Tetragonal CrFeZnTl from first principles

CrFeZnTl was built from CrFeZnAl (P4mm; itself made from MnZn by substitution) by replacing Al by Tl.

We optimised the atoms and lattice with plane-wave PBE in Quantum ESPRESSO, keeping the symmetry. We then ran SCAN (GPAW) on the result. For comparison we relaxed it with the machine-learned potential SevenNet-0.

Computing times, on virtual CPUs of a shared server
Method | k-points | One run
PBE (Quantum ESPRESSO) | 13×13×7 | 2.2 min on 8 CPUs
SCAN (GPAW) | 13×13×7 | not given
SevenNet-0 | n/a | under 1 s on 1 CPU
One run is the wall time to compute the 4-atom cell from scratch, at fixed geometry with those k-points, plus any analysis of its bands, orbitals and charges, which differs between methods.

A machine-learned potential finds that this structure, once disturbed, distorts and gains at least 24 meV per atom. Bulk CrFeZnTl was computed with parallel spins. At its relaxed geometry under PBE, one antiparallel start ends about 35 meV per magnetic atom lower, so the moment, gap and stability given are not the ground state's.

Property | Method and value
Formation energy (eV/atom) | PBE gives 0.488, SevenNet-0 gives 0.403
Spin moment per atom (μB) | PBE gives 1.39, SCAN gives 1.58
Volume per atom (Å³) | PBE gives 16.09, SevenNet-0 gives 15.16
Bulk modulus (GPa) | SevenNet-0 gives 98

It has no band gap in PBE, and the states at the Fermi level are mainly Fe d and Cr d. Local-orbital LDA in the program CP2K has no result, as it relaxes the parent to another structure. All-electron WC in the program Elk has no result, as it failed a test of convergence.

At 0 K, SevenNet-0 finds it unstable, with imaginary vibration in a supercell of 16 atoms (down to 90i cm⁻¹). In PBE it is unstable against its elements.

data_CrFeZnTl
_symmetry_space_group_name_H-M 'P4mm'
_symmetry_Int_Tables_number 99
_cell_length_a 3.26
_cell_length_b 3.26
_cell_length_c 6.057
_cell_angle_alpha 90
_cell_angle_beta 90
_cell_angle_gamma 90
loop_
_atom_site_label
_atom_site_fract_x
_atom_site_fract_y
_atom_site_fract_z
Tl1 0.5 0.5 0.7416
Cr1 0 0 0.0307
Fe1 0 0 0.465
Zn1 0.5 0.5 0.2628